Relaxed structures: TiS2

In a sheet of TiS2, one S atom in 24 was replaced by P, As or I. All runs used one cell of 36 atoms, in which the atoms and the in-plane lattice relaxed.

P substituting for S in a sheet of TiS2, 1 in 24, relaxed in PBE (Quantum ESPRESSO):
36
Lattice="-10.2096 5.8945 0 0 -11.7891 0 0 0 15.8595" pbc="T T F"
S -3.407 -7.857 6.497
S 0 -7.841 6.489
S -8.492 -4.921 6.489
S -5.102 -4.913 6.507
S -1.702 -4.909 6.507
S -6.803 -1.963 6.497
S -3.406 -1.967 6.507
S 0 -1.969 6.497
S -8.508 0.986 6.507
S -5.108 0.981 6.507
S -1.717 0.973 6.489
S -6.804 3.928 6.507
Ti 0 -11.752 7.923
Ti -1.669 -8.86 7.923
Ti -5.089 -8.849 7.929
Ti -6.803 -5.896 7.935
Ti -3.389 -5.905 7.929
Ti 0 -5.891 7.935
Ti -8.54 -2.966 7.923
Ti -5.121 -2.955 7.929
Ti -1.7 -2.93 7.929
Ti -6.821 -0.01 7.929
Ti -3.406 -0.002 7.935
Ti -8.51 2.965 7.929
P 0 -9.824 9.409
S -8.503 -6.865 9.359
S -5.096 -6.882 9.354
S -1.689 -6.879 9.359
S -6.814 -3.94 9.359
S -3.403 -3.93 9.352
S 0 -3.92 9.354
S -8.521 -0.984 9.359
S -5.113 -0.987 9.354
S -1.706 -0.97 9.359
S -6.806 1.965 9.352
S -3.395 1.955 9.359

As substituting for S in a sheet of TiS2, 1 in 24, relaxed in PBE (Quantum ESPRESSO):
36
Lattice="-10.2169 5.8988 0 0 -11.7975 0 0 0 15.8595" pbc="T T F"
S -3.434 -7.849 6.493
S 0 -7.838 6.461
S -8.49 -4.929 6.461
S -5.098 -4.917 6.522
S -1.707 -4.906 6.522
S -3.412 -1.974 6.522
S 0 -1.999 6.493
S -6.783 -1.95 6.493
S -8.51 0.993 6.522
S -5.119 0.982 6.522
S -1.727 0.969 6.461
S -6.805 3.924 6.522
Ti 0 -11.793 7.826
Ti -1.699 -8.85 7.826
Ti -8.518 -2.952 7.826
Ti -6.795 -5.908 7.946
Ti -3.385 -5.903 7.948
Ti 0 -5.88 7.946
Ti -5.122 -2.965 7.948
Ti -1.71 -2.93 7.948
Ti -6.832 -0.004 7.948
Ti -3.422 -0.009 7.946
Ti -5.095 2.934 7.948
Ti -8.507 2.969 7.948
S -3.36 -9.838 9.344
S -1.674 -6.919 9.344
S -8.532 -6.839 9.344
S -6.857 -3.939 9.344
S -8.543 -1.02 9.344
S -1.685 -0.94 9.344
S -5.101 -6.886 9.364
S -3.406 -3.933 9.375
S 0 -3.924 9.364
S -5.116 -0.987 9.364
S -6.811 1.966 9.375
As 0 -9.831 9.561

I substituting for S in a sheet of TiS2, 1 in 24, relaxed in PBE (Quantum ESPRESSO):
36
Lattice="-10.3039 5.949 0 0 -11.898 0 0 0 15.8595" pbc="T T F"
S -3.462 -7.916 6.474
S -5.162 -4.951 6.483
S -1.718 -4.969 6.483
S -6.842 -1.967 6.474
S -3.424 -1.977 6.483
S 0 -2.015 6.474
S -8.586 0.98 6.483
S -5.142 0.998 6.483
S -6.88 3.972 6.483
S -1.668 -10.878 6.6
S 0 -7.989 6.6
S -8.636 -4.929 6.6
Ti -1.875 -8.832 7.901
Ti 0 -5.968 7.912
Ti -6.885 -5.94 7.912
Ti -3.479 -5.911 7.903
Ti -5.097 -2.955 7.903
Ti -1.728 -3.032 7.903
Ti -8.429 -2.883 7.901
Ti 0 -0.182 7.901
Ti -6.825 0.038 7.903
Ti -3.419 0.009 7.912
Ti -8.576 2.917 7.903
Ti -5.207 2.994 7.903
S -5.17 -6.93 9.323
S -1.758 -6.901 9.327
S -6.815 -3.95 9.327
S -3.435 -3.966 9.342
S 0 -3.987 9.323
S -8.546 -0.952 9.327
S -5.134 -0.981 9.323
S -1.731 -1.047 9.327
S -6.869 1.983 9.342
S -3.489 1.999 9.327
S -8.573 4.902 9.327
I 0 -9.915 9.88
